MnPtAl4 (I4/mmm)

MnPtAl4 was derived from MnCuAl4 (I422; itself made from Al2Cu by substitution) by replacing Cu by Pt.

Method
Quantum ESPRESSO relaxed the cell in PBE, with GBRV 1.5 ultrasoft PBE pseudopotentials, cutoffs of 50 Ry for the orbitals and 400 Ry for the density, and Gaussian smearing of 0.1 eV. A copy was also relaxed with the machine-learned potential SevenNet-0.

Computing times, on virtual CPUs of a shared server
Method | k-points | One run
PBE (Quantum ESPRESSO) | 10×10×10 | 2 min on 4 CPUs
SevenNet-0 | n/a | 1.2 s on 1 CPU
One run is the wall time to compute the 6-atom cell from scratch, at fixed geometry with those k-points, plus any analysis of its bands, orbitals and charges, which differs between methods.

The density of states is a broadened average over interpolated bands, and can be 20% or more from the value at the Fermi level itself. The properties listed below are for a state with no moment on Mn. The formation energy's elemental references include antiferromagnetic fcc Mn.

Structure
data_MnPtAl4
_symmetry_space_group_name_H-M 'I4/mmm'
_symmetry_Int_Tables_number 139
_cell_length_a 6.025
_cell_length_b 6.025
_cell_length_c 5.543
_cell_angle_alpha 90
_cell_angle_beta 90
_cell_angle_gamma 90
loop_
_atom_site_label
_atom_site_fract_x
_atom_site_fract_y
_atom_site_fract_z
Al1 0.25 0.25 0.25
Mn1 0 0 0.5
Pt1 0 0 0

Properties
Property | PBE | SevenNet-0
Formation energy (eV/atom) | −0.451 | −0.500
Volume per atom (Å³) | 16.77 | 16.35
Bulk modulus (GPa) | n/a | 104
Density of states at E_F (states/eV per atom) | 0.39 | n/a

It has no band gap in PBE.

Stability
At 0 K, SevenNet-0 finds it unstable, with imaginary vibration at the zone centre (down to 91i cm⁻¹).